Relaxed structures from a DFT study of interstitial Ta in CaF2 (Fm-3m)

They can include metastable forms and reference structures, such as a clean host or a free molecule. Learned potentials proposed many of the starting structures, and made any amorphous part.

A periodic cell (Ca20F40Ta, charge -1), relaxed in r2SCAN:
61
Lattice="-2.7192 5.4383 8.1575 8.1575 5.4383 2.7192 -8.1575 5.4383 -2.7192" pbc="T T T"
F -6.754 6.8 -1.258
F -4.105 6.909 -1.298
Ca -0.005 0.062 0.049
Ca -5.401 5.467 0.046
Ca -0.221 5.313 0.095
Ca -2.712 8.191 0.076
F -0.558 2.928 0.297
Ta -2.409 2.953 1.193
F 4.089 4.114 1.398
F -6.781 6.804 1.423
F -4.093 6.81 1.419
F 1.316 6.823 1.42
F -1.385 9.53 1.417
F 1.293 9.546 1.415
F -4.086 9.57 1.355
F -4.137 3.988 1.513
F 1.392 4.154 1.489
F -1.346 6.92 1.455
Ca -5.431 8.176 2.732
Ca 0.029 8.2 2.745
Ca -2.635 5.508 2.772
Ca 2.737 5.51 2.754
Ca -2.75 10.878 2.831
Ca 0.033 2.78 2.853
F -4.091 9.476 3.978
F -4.094 6.849 4.102
F -1.269 6.827 4.131
F -6.761 9.531 4.11
F -1.303 9.549 4.107
F 1.392 9.55 4.142
F -9.542 9.554 4.149
F 1.399 4.132 4.155
F 1.374 6.833 4.152
F 4.038 6.853 4.202
F -1.336 12.235 4.225
F -4.119 12.264 4.152
F -1.303 4.148 4.272
F 6.881 6.598 4.318
Ca -2.522 8.166 5.42
Ca 0.041 5.452 5.52
Ca 2.651 8.161 5.547
Ca -0.003 10.908 5.511
Ca -5.477 11.098 5.484
Ca -2.717 13.626 5.461
F -3.748 9.856 6.303
F -3.926 6.66 6.589
F -7.056 9.699 6.582
Ca -5.343 8.354 6.717
F -1.259 9.516 6.839
F -1.43 12.223 6.849
F 1.344 12.279 6.817
F -4.113 12.367 6.85
F -1.296 6.802 6.856
F 1.318 6.867 6.873
F 1.354 9.53 6.853
F 4.066 9.541 6.852
Ca 2.719 10.805 8.149
Ca -0.183 13.574 8.138
Ca -0.079 8.219 8.273
F 1.245 12.198 9.376
F 4.075 9.536 9.574

A periodic cell (Ca20F40Ta, charge -1, atomic moments summing to 2.5 μB), relaxed in r2SCAN:
61
Lattice="-2.7192 5.4383 8.1575 8.1575 5.4383 2.7192 -8.1575 5.4383 -2.7192" pbc="T T T"
F -6.764 6.814 -1.257
F -4.106 6.884 -1.316
F -0.491 2.88 -0.027
Ca -5.421 5.466 0.039
Ca -0.025 0.102 0.066
Ca -0.107 5.32 0.062
Ca -2.707 8.172 0.079
Ta -2.415 3.067 1.285
F 4.067 4.088 1.394
F -6.753 6.788 1.437
F -4.066 6.843 1.404
F 1.315 6.813 1.402
F -4.077 9.533 1.358
F -1.377 9.532 1.429
F 1.303 9.552 1.409
F 1.38 4.139 1.477
F -1.349 6.825 1.454
F -4.233 4.245 1.557
Ca -5.422 8.172 2.734
Ca 0.014 8.186 2.75
Ca 2.731 5.486 2.754
Ca -2.751 10.847 2.829
Ca 0.086 2.767 2.879
Ca -2.697 5.545 2.894
F -4.111 9.493 4.007
F 4.057 6.732 4.144
F 1.378 6.833 4.122
F -4.123 6.878 4.121
F -6.788 9.534 4.097
F -1.338 9.545 4.125
F 1.343 9.534 4.108
F -4.087 12.257 4.145
F 1.418 4.138 4.16
F -1.293 6.859 4.164
F -9.56 9.576 4.167
F -1.327 12.255 4.226
F -1.282 4.156 4.303
F 6.868 6.679 4.385
Ca -5.5 11.091 5.421
Ca 0.045 5.481 5.517
Ca -2.549 8.185 5.505
Ca 2.755 8.177 5.477
Ca 0.014 10.901 5.488
Ca -2.72 13.628 5.487
F -3.862 9.888 6.34
F -3.94 6.542 6.538
F -6.988 9.683 6.59
F 1.341 6.899 6.825
Ca -5.307 8.257 6.773
F 1.358 9.51 6.808
F -1.252 9.569 6.834
F 1.338 12.281 6.827
F -1.276 6.799 6.861
F 4.073 9.548 6.915
F -1.426 12.223 6.857
F -4.122 12.326 6.87
Ca 2.677 10.762 8.139
Ca -0.171 13.601 8.138
Ca -0.076 8.209 8.244
F 1.247 12.176 9.384
F 4.053 9.502 9.612

A periodic cell (Ca39F78Ta, charge +3, atomic moments summing to 1.6 μB), relaxed in r2SCAN:
118
Lattice="-8.1575 5.4383 8.1575 -8.1575 -8.1575 5.4383 8.1575 5.4383 8.1575" pbc="T T T"
F -1.353 -1.364 1.355
Ca -2.681 -0.052 2.681
F -4.076 -4.08 4.081
F -4.056 -1.358 4.064
F -1.362 -1.364 4.081
F -1.371 1.334 4.051
F 1.347 1.372 4.076
F -4.196 1.471 4.2
Ca -2.698 -2.74 5.441
Ca -5.437 -0.306 5.445
Ca 0.029 -0.025 5.422
Ta -5.439 2.719 5.436
Ca -2.41 2.719 5.438
Ca 2.72 2.719 5.438
Ca -5.441 -5.393 5.466
F -6.681 1.484 6.689
F -4.195 1.484 6.686
F -6.68 3.967 6.672
F -4.192 3.966 6.671
F -6.798 -6.774 6.79
F -6.794 -4.043 6.803
F -4.088 -4.045 6.805
F -1.361 -1.354 6.794
F -6.822 -1.341 6.835
F -4.054 -1.342 6.836
F -1.368 1.33 6.821
F 1.349 1.356 6.787
F -1.371 4.103 6.829
F 1.347 4.064 6.8
F 4.094 4.066 6.802
Ca -8.131 -5.422 8.133
Ca 2.719 5.381 8.143
Ca -5.441 -2.733 8.211
Ca -8.196 -0.039 8.21
Ca -2.681 -0.039 8.209
Ca 0.028 2.703 8.183
Ca -5.436 2.723 8.463
F -6.811 -4.075 9.53
F -4.067 -4.074 9.527
F -9.528 -4.049 9.494
F -9.522 -1.365 9.526
F -4.082 -1.35 9.54
F -1.356 -1.365 9.521
F -6.797 -1.35 9.54
F -6.818 1.34 9.518
F -4.057 1.34 9.515
F 1.369 1.326 9.509
F -9.516 1.358 9.522
F -1.36 1.36 9.52
F -6.819 4.115 9.496
F -4.055 4.117 9.498
F -1.364 4.073 9.51
F 1.361 4.055 9.529
F 4.08 4.057 9.526
Ca 2.722 2.675 10.849
Ca -0.038 5.386 10.839
Ca -8.129 -2.695 10.894
Ca -2.747 -2.694 10.893
Ca -10.856 0.022 10.88
Ca -5.438 -0.03 10.924
Ca -0.02 0.022 10.874
Ca -8.182 2.718 10.898
Ca -2.695 2.717 10.898
Ca -5.438 5.494 10.891
F -9.518 -1.354 12.235
F -1.357 -1.354 12.233
F -9.52 1.362 12.239
F -6.801 1.36 12.236
F -4.076 1.358 12.238
F -1.357 1.358 12.234
F 1.358 1.36 12.235
F -6.793 4.085 12.199
F -4.083 4.085 12.198
F -1.359 4.074 12.238
F 1.342 4.08 12.215
F -4.064 6.811 12.232
F -1.348 6.774 12.207
F -12.218 -1.363 12.258
F -6.794 -1.366 12.274
F -4.083 -1.368 12.272
F 1.473 6.909 12.36
Ca -5.438 2.75 13.549
Ca -10.837 -2.666 13.635
Ca -0.037 -2.666 13.635
Ca -8.182 0.002 13.574
Ca -2.694 0 13.575
Ca -0.021 2.697 13.593
Ca -2.746 5.414 13.579
Ca -0.309 8.158 13.595
F -12.237 -1.336 14.943
F -6.795 4.071 14.932
F -4.077 4.069 14.934
F -1.351 4.083 14.949
F -4.063 6.794 14.941
F -9.511 -1.354 14.965
F -6.82 -1.397 14.973
F -4.055 -1.396 14.975
F -1.363 -1.354 14.962
F -9.517 1.359 14.951
F -6.819 1.381 14.956
F -4.056 1.38 14.954
F -1.361 1.359 14.951
F -1.347 6.769 14.98
F -1.346 9.542 14.984
Ca -5.439 -0.003 16.007
Ca -10.904 0.017 16.289
Ca -8.195 2.758 16.264
Ca -2.679 2.758 16.264
Ca -5.435 5.453 16.261
Ca -2.745 8.141 16.34
F -6.82 4.061 17.637
F -4.052 4.06 17.638
F -9.509 1.389 17.651
F -4.083 6.765 17.67
F -6.682 1.234 17.782
F -4.196 1.235 17.782
Ca -5.438 3.025 19.027
F -6.819 4.077 20.41

A periodic cell (Ca39F78Ta, charge +1), relaxed in r2SCAN:
118
Lattice="-8.1575 5.4383 8.1575 -8.1575 -8.1575 5.4383 8.1575 5.4383 8.1575" pbc="T T T"
F -1.363 -1.359 1.366
Ca -2.707 -0.015 2.71
F -4.077 -4.08 4.078
F -4.058 -1.376 4.063
F -1.359 -1.362 4.085
F -1.345 1.339 4.055
F -4.126 1.403 4.127
F 1.36 1.363 4.079
Ca -5.438 -5.418 5.449
Ca -2.707 -2.732 5.442
Ca -5.438 -0.182 5.441
Ca 0.016 -0.015 5.435
Ta -5.443 2.72 5.438
Ca -2.535 2.719 5.438
Ca 2.718 2.719 5.438
F -6.755 4.035 6.75
F -4.124 4.034 6.748
F -6.795 -6.789 6.796
F -6.794 -4.069 6.799
F -4.084 -4.069 6.802
F -6.819 -1.37 6.823
F -4.056 -1.37 6.822
F -1.354 -1.364 6.799
F -1.345 1.335 6.816
F -6.754 1.407 6.757
F -4.126 1.409 6.755
F 1.358 1.361 6.794
F -1.346 4.098 6.821
F 1.357 4.073 6.795
F 4.077 4.073 6.799
Ca -8.142 -5.436 8.143
Ca 2.718 5.414 8.148
Ca -5.439 -2.728 8.182
Ca -8.17 -0.01 8.173
Ca -2.707 -0.011 8.173
Ca 0.015 2.716 8.171
Ca -5.439 2.721 8.34
F -9.502 -4.056 9.496
F -6.8 -4.08 9.521
F -4.079 -4.079 9.522
F -9.513 -1.356 9.518
F -6.794 -1.357 9.526
F -4.084 -1.355 9.526
F -1.364 -1.356 9.516
F -6.818 1.343 9.537
F -4.058 1.342 9.531
F -9.518 1.365 9.519
F -1.358 1.365 9.519
F 1.365 1.35 9.512
F -6.818 4.104 9.527
F -4.057 4.104 9.528
F -1.355 4.078 9.52
F 1.361 4.069 9.52
F 4.075 4.072 9.52
Ca -8.143 -2.706 10.879
Ca -2.737 -2.704 10.88
Ca -10.864 0.013 10.874
Ca -5.439 -0.011 10.898
Ca -0.013 0.013 10.873
Ca -8.171 2.722 10.891
Ca -2.706 2.721 10.889
Ca 2.719 2.699 10.865
Ca -0.013 5.423 10.866
Ca -5.438 5.462 10.886
F -9.516 -1.356 12.229
F -6.796 -1.362 12.246
F -4.083 -1.363 12.246
F -1.36 -1.356 12.23
F -9.518 1.361 12.239
F -6.8 1.36 12.237
F -4.077 1.358 12.237
F -1.36 1.359 12.235
F 1.358 1.361 12.237
F -6.793 4.081 12.227
F -4.081 4.08 12.227
F -1.361 4.076 12.242
F 1.341 4.064 12.216
F -4.079 6.802 12.236
F -1.377 6.778 12.213
F -12.217 -1.345 12.254
F 1.4 6.842 12.285
Ca -10.865 -2.704 13.606
Ca -0.012 -2.704 13.606
Ca -8.171 -0.002 13.583
Ca -2.706 -0.003 13.583
Ca -5.438 2.73 13.575
Ca -0.013 2.706 13.598
Ca -2.735 5.423 13.593
Ca -0.185 8.158 13.596
F -6.819 -1.385 14.944
F -4.059 -1.385 14.946
F -1.355 -1.36 14.95
F -6.818 1.379 14.94
F -4.058 1.377 14.937
F -6.795 4.076 14.945
F -4.082 4.074 14.948
F -4.078 6.797 14.948
F -12.24 -1.351 14.95
F -9.522 -1.359 14.953
F -9.518 1.353 14.953
F -1.359 1.352 14.954
F -1.36 4.075 14.954
F -1.378 6.775 14.977
F -1.378 9.537 14.98
Ca -5.439 -0.001 16.133
Ca -10.894 0.003 16.301
Ca -8.171 2.731 16.299
Ca -2.705 2.729 16.299
Ca -5.438 5.448 16.289
Ca -2.736 8.155 16.33
F -6.819 4.09 17.648
F -4.056 4.09 17.647
F -6.755 1.311 17.716
F -4.125 1.312 17.717
F -9.535 1.384 17.658
F -4.083 6.79 17.672
Ca -5.438 2.901 19.029
F -6.817 4.094 20.408

A periodic cell (Ca39F78Ta, charge -1, atomic moments summing to 1.4 μB), relaxed in r2SCAN:
118
Lattice="-8.1575 5.4383 8.1575 -8.1575 -8.1575 5.4383 8.1575 5.4383 8.1575" pbc="T T T"
F -1.377 -1.426 1.379
Ca -2.755 -0.044 2.827
F -4.06 -4.083 4.096
F -4.111 -1.394 4.119
F -1.367 -1.391 4.101
F -1.336 1.315 4.144
F 1.388 1.342 4.12
F -4.144 1.315 4.152
Ca 0.013 -0.016 5.444
Ca -2.705 2.724 5.398
Ca -5.473 -5.42 5.476
Ca -2.729 -2.743 5.453
Ca -5.498 -0.048 5.472
Ca 2.724 2.716 5.463
F -1.35 1.367 6.744
F -6.757 -6.822 6.836
F -4.072 -4.08 6.819
F -6.826 -1.367 6.821
F -4.09 -1.373 6.788
F -1.355 -1.372 6.77
F -6.819 1.362 6.816
F -4.107 1.363 6.773
F 1.367 1.358 6.806
F -6.813 4.084 6.813
F -4.073 4.082 6.818
F -1.36 4.091 6.842
F 1.385 4.095 6.832
F 4.083 4.068 6.811
F -6.758 -4.036 6.879
F -9.482 -7.054 6.978
Ca -2.725 0.015 8.091
Ca -5.449 2.729 8.139
Ca -0.002 2.727 8.14
Ca -8.098 -5.434 8.216
Ca -5.448 -2.71 8.157
Ca -8.188 -0.008 8.151
F -1.378 1.344 9.338
F -1.363 -1.348 9.431
F -4.079 1.369 9.436
F -4.081 -4.097 9.508
F -6.828 -1.367 9.51
F -4.08 -1.34 9.478
F -9.526 1.344 9.535
F -6.831 1.374 9.498
F 1.402 1.375 9.473
F -6.812 4.078 9.52
F -4.112 4.133 9.485
F -1.35 4.125 9.491
F 1.361 4.091 9.522
F 4.068 4.104 9.54
F -6.753 -4.066 9.581
F -9.506 -1.329 9.578
F -9.443 -4.026 9.652
Ca -2.725 -2.805 10.804
Ca -5.555 0.003 10.797
Ca 0.173 -0.01 10.784
Ca -2.74 2.889 10.782
Ca -8.147 -2.712 10.925
Ca -10.884 0.012 10.902
Ca -8.17 2.724 10.885
Ca 2.702 2.732 10.901
Ca -5.453 5.448 10.89
Ca -0.005 5.423 10.906
F -1.062 1.664 11.698
F -1.188 -1.542 11.945
F -4.288 1.523 11.938
F -4.174 -1.429 12.058
F -6.851 1.346 12.246
F 1.459 1.33 12.215
F -6.794 4.06 12.241
F -4.095 4.144 12.229
F 1.32 4.053 12.248
F -1.402 4.171 12.232
F -12.231 -1.347 12.266
F -9.511 -1.344 12.263
F -6.812 -1.342 12.265
Ca -2.587 0.153 12.274
F -9.526 1.356 12.254
F -4.078 6.812 12.258
F -1.376 6.826 12.258
F 1.302 6.776 12.292
Ca -10.88 -2.688 13.58
Ca -5.411 -2.68 13.614
Ca -0.008 -2.677 13.598
Ca -8.163 0.008 13.623
Ca -0.161 2.567 13.606
Ca -5.386 2.7 13.595
Ca -2.718 5.416 13.626
Ca -0.031 8.154 13.636
F -0.554 0.25 13.876
Ta -2.487 0.204 14.825
F -6.787 4.07 14.946
F -12.228 -1.352 14.97
F -9.516 -1.357 14.977
F -6.812 -1.359 14.992
F -9.531 1.353 14.968
F -6.832 1.355 14.978
F -4.096 4.087 14.984
F -1.35 4.114 15.004
F -4.076 6.801 14.97
F -1.381 6.803 14.979
F -1.384 9.481 14.968
F -4.14 -1.333 15.093
F -4.255 1.346 15.144
Ca -10.885 -0.022 16.314
Ca -8.161 2.72 16.298
Ca -5.408 5.437 16.301
Ca -2.724 8.16 16.345
Ca -5.53 -0.021 16.444
Ca -2.699 2.758 16.391
F -6.757 4.05 17.631
F -9.518 1.345 17.658
F -6.846 1.365 17.723
F -4.097 4.118 17.723
F -4.081 6.818 17.693
F -4.126 1.374 17.765
Ca -5.425 2.717 19.066
F -6.733 4.069 20.388

A periodic cell (Ca39F78Ta, charge +5), relaxed in r2SCAN:
118
Lattice="-8.1575 5.4383 8.1575 -8.1575 -8.1575 5.4383 8.1575 5.4383 8.1575" pbc="T T T"
F -1.337 -1.41 1.287
Ca -2.624 -0.141 2.59
F -1.375 1.284 3.944
F -4.087 -4.075 4.029
F -4.036 -1.374 3.961
F -1.358 -1.384 4.048
F 1.328 1.397 4.037
F -4.293 1.5 4.685
Ca -2.185 2.708 5.34
Ca -5.442 -5.376 5.434
Ca -2.699 -2.753 5.393
Ca -5.462 -0.55 5.356
Ca 0.045 -0.038 5.366
Ca 2.714 2.736 5.41
Ta -5.442 2.713 5.827
F -6.797 -6.751 6.739
F -1.404 -1.32 6.735
F 1.34 1.362 6.73
F -6.783 -4.02 6.761
F -4.106 -4.002 6.763
F -6.865 -1.353 6.818
F -4.035 -1.307 6.814
F -1.367 1.293 6.784
F -1.414 4.144 6.782
F 1.327 4.063 6.776
F 4.081 4.062 6.78
F -3.813 2.586 6.944
F -7.073 2.848 6.939
F -5.321 4.354 6.929
F -5.566 1.085 6.951
Ca -8.101 -5.401 8.063
Ca 0.022 2.677 8.142
Ca -5.447 -2.725 8.216
Ca -8.208 -0.069 8.237
Ca -2.675 -0.051 8.236
Ca 2.71 5.349 8.154
Ca -5.442 2.728 8.858
F -9.515 -4.011 9.398
F -1.392 4.033 9.447
F -6.823 -4.066 9.506
F -4.062 -4.066 9.503
F -9.51 -1.366 9.517
F -1.378 -1.361 9.513
F 1.356 1.288 9.456
F -9.526 1.358 9.49
F -1.362 1.363 9.499
F 1.341 4.026 9.479
F 4.085 4.021 9.472
F -6.873 4.184 9.534
F -4.008 4.178 9.539
F -6.792 -1.353 9.558
F -4.1 -1.351 9.552
F -6.865 1.289 9.6
F -4.028 1.287 9.605
F -12.374 -4.285 10.136
Ca 2.711 2.623 10.759
Ca -0.119 5.302 10.75
Ca -8.12 -2.672 10.899
Ca -2.781 -2.671 10.894
Ca -10.826 0.036 10.855
Ca -0.059 0.028 10.857
Ca -8.209 2.696 10.914
Ca -2.679 2.697 10.921
Ca -5.44 5.547 10.896
Ca -5.444 -0.078 10.99
F 1.287 4.05 12.116
F -1.361 6.729 12.109
F -12.182 -1.347 12.209
F -9.501 -1.333 12.223
F -1.389 -1.337 12.222
F -1.371 1.343 12.223
F 1.355 1.345 12.191
F -9.518 1.35 12.223
F -6.783 4.07 12.169
F -4.103 4.073 12.174
F -1.375 4.053 12.213
F -4.054 6.836 12.201
F -6.797 -1.383 12.343
F -4.095 -1.384 12.338
F -6.802 1.35 12.295
F -4.089 1.35 12.3
F 1.491 6.983 12.866
Ca -2.765 5.396 13.527
Ca -0.543 8.164 13.494
Ca -10.823 -2.619 13.629
Ca -0.072 -2.631 13.625
Ca -8.186 0.002 13.59
Ca -2.709 0 13.588
Ca -0.041 2.672 13.553
Ca -5.442 2.752 13.553
F -1.377 -1.357 14.928
F -12.25 -1.305 14.903
F -9.516 -1.348 14.935
F -9.532 1.372 14.899
F -1.361 1.36 14.904
F -6.814 4.068 14.876
F -4.071 4.064 14.88
F -1.33 4.11 14.896
F -1.32 6.733 14.943
F -4.047 6.797 14.884
F -1.358 9.582 14.935
F -6.822 -1.413 15.127
F -4.071 -1.412 15.124
F -6.826 1.367 15.11
F -4.063 1.362 15.114
Ca -5.448 -0.017 16.062
Ca -10.941 0.045 16.223
Ca -8.276 2.831 16.175
Ca -2.607 2.825 16.177
Ca -5.44 5.475 16.164
Ca -2.75 8.113 16.296
F -6.869 4.063 17.534
F -4.007 4.066 17.526
F -9.52 1.437 17.553
F -4.087 6.726 17.617
F -6.587 1.195 18.262
Ca -5.427 3.258 18.92
F -6.858 4.049 20.359

A periodic cell (Ca39F78Ta, atomic moments summing to 1.9 μB), relaxed in r2SCAN:
118
Lattice="-8.1575 5.4383 8.1575 -8.1575 -8.1575 5.4383 8.1575 5.4383 8.1575" pbc="T T T"
F -1.547 -1.108 1.19
Ca -2.863 0.084 2.719
F -4.046 -4.096 4.087
F -4.099 -1.372 4.066
F -4.105 1.387 4.094
F -1.35 1.383 4.078
F 1.357 1.396 4.07
F -1.471 -1.168 4.202
Ca -5.441 -5.418 5.449
Ca -2.695 -2.717 5.428
Ca -5.426 -0.02 5.438
Ca 2.72 2.739 5.447
Ca -2.729 2.732 5.459
Ca 0.002 0.085 5.595
F -6.734 1.282 6.742
F -6.817 -6.67 6.819
F -4.048 -4.076 6.791
F -6.789 -4.042 6.79
F -6.786 -1.387 6.768
F -4.055 -1.372 6.779
F -1.352 -1.358 6.834
F -4.069 1.357 6.804
F -1.371 1.388 6.836
F 1.376 1.392 6.834
F -4.095 4.063 6.814
F -1.355 4.074 6.799
F 1.353 4.072 6.798
F 4.08 4.068 6.798
Ca -5.415 -2.735 8.133
Ca -8.154 -0.048 8.092
Ca -8.159 -5.384 8.168
Ca -2.742 0.001 8.163
Ca -5.509 2.736 8.186
Ca -0.007 2.746 8.179
Ca -2.719 5.393 8.168
Ca 2.718 5.405 8.166
F -7.759 2.327 8.745
F -6.517 4.521 9.298
F -9.524 -4.073 9.53
F -6.785 -4.075 9.524
F -4.069 -4.084 9.51
F -9.551 -1.407 9.498
F -6.734 -1.428 9.457
F -4.046 -1.393 9.508
F -1.355 -1.362 9.517
F -9.772 1.242 9.54
F -4.132 1.322 9.507
F -1.388 1.357 9.517
F 1.328 1.361 9.513
F -4.009 4.068 9.55
F -1.345 4.063 9.534
F 1.351 4.067 9.527
F 4.032 4.068 9.528
Ta -8 1.535 10.673
Ca -0.007 0.024 10.845
Ca -8.081 4.235 10.806
Ca -8.149 -2.684 10.863
Ca -2.716 -2.735 10.858
Ca -10.966 -0.117 10.904
Ca -5.389 -0.101 10.897
Ca -2.733 2.692 10.884
Ca 2.711 2.7 10.878
Ca 0.002 5.408 10.908
Ca -5.239 5.548 10.901
F -1.377 -1.319 12.195
F -9.466 1.22 12.239
F -1.357 1.355 12.235
F 1.365 1.357 12.233
F -1.353 4.064 12.242
F 1.365 4.063 12.232
F -1.346 6.787 12.247
F 1.361 6.783 12.23
F -12.278 -1.405 12.269
F -9.548 -1.417 12.274
F -6.776 -1.421 12.281
F -4.045 -1.407 12.265
F -4.087 1.343 12.253
F -4.02 4.086 12.252
F -4.02 6.848 12.274
F -6.788 1.268 12.396
F -6.62 4.324 12.427
Ca -0.001 -2.632 13.412
Ca -2.722 0.012 13.601
Ca -5.425 2.734 13.616
Ca 0.003 2.713 13.585
Ca -2.702 5.429 13.618
Ca 0.015 8.118 13.622
Ca -8.152 -0.111 13.682
F -12.182 -1.315 14.949
F -9.499 1.35 14.933
F -1.366 4.051 14.942
F -1.38 6.774 14.95
F -1.363 9.522 14.891
F 1.344 9.53 14.879
F -9.52 -1.398 14.998
F -6.789 -1.399 14.992
F -4.116 -1.328 14.951
F -1.347 -1.318 14.966
F -6.8 1.348 14.985
F -4.083 1.363 14.963
F -1.365 1.372 14.951
F -6.805 4.081 15.01
F -4.081 4.08 14.971
F -4.086 6.792 14.963
Ca -10.834 0.026 16.325
Ca -5.464 0.016 16.329
Ca -8.152 2.714 16.329
Ca -2.726 2.702 16.313
Ca -5.439 5.437 16.332
Ca -2.719 8.164 16.303
F -6.806 1.347 17.668
F -9.501 1.351 17.663
F -4.082 1.352 17.681
F -4.108 4.04 17.672
F -6.803 4.074 17.689
F -4.149 6.775 17.69
Ca -5.45 2.691 19.027
F -6.788 4.124 20.354

A periodic cell (Ca39F78Ta, charge +2, atomic moments summing to 0.8 μB), relaxed in r2SCAN:
118
Lattice="-8.1575 5.4383 8.1575 -8.1575 -8.1575 5.4383 8.1575 5.4383 8.1575" pbc="T T T"
F -1.359 -1.362 1.36
Ca -2.693 -0.033 2.698
F -4.076 -4.079 4.079
F -4.06 -1.372 4.064
F -1.358 -1.362 4.082
F -1.35 1.34 4.053
F 1.357 1.365 4.076
F -4.148 1.426 4.178
Ca -2.696 -2.74 5.439
Ca -5.439 -0.261 5.444
Ca 0.029 -0.023 5.428
Ta -5.438 2.719 5.44
Ca -2.458 2.718 5.438
Ca 2.719 2.719 5.438
Ca -5.438 -5.404 5.461
F -6.725 1.431 6.709
F -4.147 1.433 6.707
F -6.729 4.012 6.699
F -4.147 4.011 6.699
F -6.795 -6.784 6.791
F -6.793 -4.057 6.801
F -4.084 -4.057 6.804
F -6.819 -1.363 6.829
F -4.056 -1.363 6.828
F -1.357 -1.359 6.796
F -1.35 1.334 6.817
F 1.355 1.36 6.79
F -1.353 4.097 6.825
F 1.355 4.072 6.8
F 4.082 4.072 6.803
Ca -8.13 -5.431 8.136
Ca -5.439 -2.736 8.201
Ca -8.182 -0.024 8.19
Ca -2.694 -0.024 8.19
Ca 0.027 2.711 8.18
Ca 2.719 5.406 8.15
Ca -5.437 2.721 8.361
F -9.508 -4.055 9.497
F -6.804 -4.08 9.528
F -4.074 -4.078 9.527
F -9.517 -1.361 9.523
F -6.795 -1.354 9.531
F -4.083 -1.353 9.531
F -1.361 -1.361 9.52
F -6.816 1.343 9.518
F -4.06 1.343 9.515
F 1.365 1.338 9.512
F -9.517 1.364 9.518
F -1.36 1.364 9.519
F -6.817 4.106 9.504
F -4.058 4.108 9.507
F -1.359 4.075 9.515
F 1.362 4.065 9.527
F 4.077 4.066 9.525
Ca -8.131 -2.697 10.889
Ca -2.748 -2.696 10.889
Ca -10.853 0.021 10.878
Ca -5.439 -0.015 10.906
Ca -0.023 0.021 10.877
Ca -8.17 2.72 10.89
Ca -2.707 2.719 10.89
Ca 2.72 2.685 10.854
Ca -0.025 5.406 10.855
Ca -5.438 5.47 10.885
F -9.515 -1.356 12.233
F -1.361 -1.356 12.234
F -9.513 1.361 12.239
F -6.798 1.36 12.237
F -4.079 1.358 12.239
F -1.364 1.359 12.236
F 1.357 1.361 12.238
F -6.791 4.08 12.214
F -4.084 4.079 12.214
F -1.362 4.076 12.24
F 1.342 4.067 12.217
F -4.074 6.803 12.233
F -1.367 6.779 12.211
F -6.793 -1.362 12.26
F -4.085 -1.363 12.26
F -12.218 -1.348 12.255
F 1.428 6.865 12.338
Ca -10.851 -2.687 13.62
Ca -0.025 -2.686 13.619
Ca -8.169 0 13.584
Ca -2.707 -0.001 13.584
Ca -5.437 2.733 13.57
Ca -0.024 2.698 13.595
Ca -2.746 5.415 13.585
Ca -0.261 8.158 13.597
F -12.238 -1.346 14.946
F -6.795 4.073 14.942
F -4.081 4.072 14.944
F -4.072 6.797 14.944
F -9.517 -1.357 14.96
F -6.817 -1.388 14.967
F -4.057 -1.388 14.97
F -1.358 -1.357 14.958
F -9.517 1.354 14.955
F -6.816 1.378 14.959
F -4.059 1.376 14.957
F -1.36 1.353 14.956
F -1.357 4.079 14.952
F -1.368 6.773 14.977
F -1.369 9.536 14.983
Ca -5.438 -0.002 16.111
Ca -10.904 0.008 16.294
Ca -8.183 2.743 16.284
Ca -2.693 2.742 16.284
Ca -5.438 5.454 16.272
Ca -2.747 8.15 16.338
F -6.819 4.081 17.645
F -4.057 4.081 17.644
F -9.527 1.385 17.658
F -4.084 6.777 17.671
F -6.728 1.284 17.766
F -4.148 1.286 17.766
Ca -5.438 2.979 19.031
F -6.816 4.091 20.41
